Relaxed structures: GeSi2O6

In GeSi2O6, every Ge atom was replaced by C, Ti, Zr or Sn. Each began in the structure of GeSi2O6, and the atoms and the lattice relaxed within its symmetry.

GeSi2O6 (C222), unstable to distortion according to a learned potential, relaxed in PBEsol:
{"group": "C222", "cell": {"a": 5.14, "b": 9.043, "c": 5.664}, "sites": [["Ge", "2c", 0, 0.5, 0.5], ["O", "4g", 0, 0.2174, 0], ["O", "8l", 0.2082, 0.3955, 0.6735], ["Si", "4k", 0.25, 0.25, 0.8358]]}

ZrSi2O6 (C222), unstable to distortion according to a learned potential, relaxed in PBEsol:
{"group": "C222", "cell": {"a": 5.183, "b": 9.908, "c": 6.004}, "sites": [["O", "4g", 0, 0.2233, 0], ["O", "8l", 0.2059, 0.3822, 0.689], ["Si", "4k", 0.25, 0.25, 0.8443], ["Zr", "2c", 0, 0.5, 0.5]]}

TiSi2O6 (C222), held on the lattice of GeSi2O6, relaxed in PBEsol:
{"group": "C222", "cell": {"a": 5.14, "b": 9.043, "c": 5.664}, "sites": [["O", "4g", 0, 0.218, 0], ["O", "8l", 0.2128, 0.3937, 0.6787], ["Si", "4k", 0.25, 0.25, 0.8411], ["Ti", "2c", 0, 0.5, 0.5]]}
